BaZn3Si (R3m)

This crystal was built from BaAu3Si (R3m) by replacing Au by Zn.

The geometry is from r2SCAN (our DFT code, 500 eV cutoff) under symmetry constraints. Values from the hybrid HSE06 (our DFT code), PBEsol (our DFT code) and the machine-learned potential PET-MAD-S 1.6 follow a separate relaxation.

Computing times, on virtual CPUs of a shared AMD EPYC server
Method | k-points | One run
r2SCAN (our DFT code) | 8×8×8 | 64 s on 1 CPU
r2SCAN (VASP) | 8×8×8 | not given
PBEsol (our DFT code) | 8×8×8 | 44 s on 1 CPU
r2SCAN+SOC (our DFT code) | 8×8×8 | 80 s on 1 CPU
HSE12s (our DFT code) | 7×7×7 | 40 s on 4 CPUs
HSE06 (our DFT code) | 7×7×7 | 40 s on 4 CPUs
PET-MAD-S 1.6 | n/a | under 1 s on 1 CPU
One run is the wall time to compute the 5-atom cell from scratch, at fixed geometry with those k-points, plus any analysis of its bands, orbitals and charges, which differs between methods.

A machine-learned potential finds that this structure, once disturbed, distorts and gains at least 105 meV per atom. HSE06 tends to make a metal's bands too wide and its moments too large, so a GGA is often nearer to measurement. The density of states is a broadened average over interpolated bands, and can be 20% or more from the value at the Fermi level itself.

The crystal is trigonal (R3m). Its primitive cell in extended XYZ format, in Å:
5
Lattice="3.3097 1.9109 3.0351 -3.3097 1.9109 3.0351 0 -3.8217 3.0351" pbc="T T T"
Si 0 0 5.565
Ba 0 0 8.989
Zn 1.253 -0.724 3.248
Zn 0 1.447 3.248
Zn -1.253 -0.724 3.248

Method | Formation energy (eV/atom) | Volume per atom (Å³) | Density of states at E_F (states/eV per atom) | Highest phonon at Γ (cm⁻¹)
r2SCAN | −0.065 | 23.03 | 0.45 | n/a
HSE06 | −0.019 | 23.70 | 0.47 | n/a
PBEsol | −0.054 | 22.16 | 0.49 | 268
PET-MAD-S 1.6 | −0.094 | 22.70 | n/a | 250

It has no band gap in r2SCAN. It has none in HSE12s or HSE06 either.

At 0 K, PBEsol finds it unstable against strain.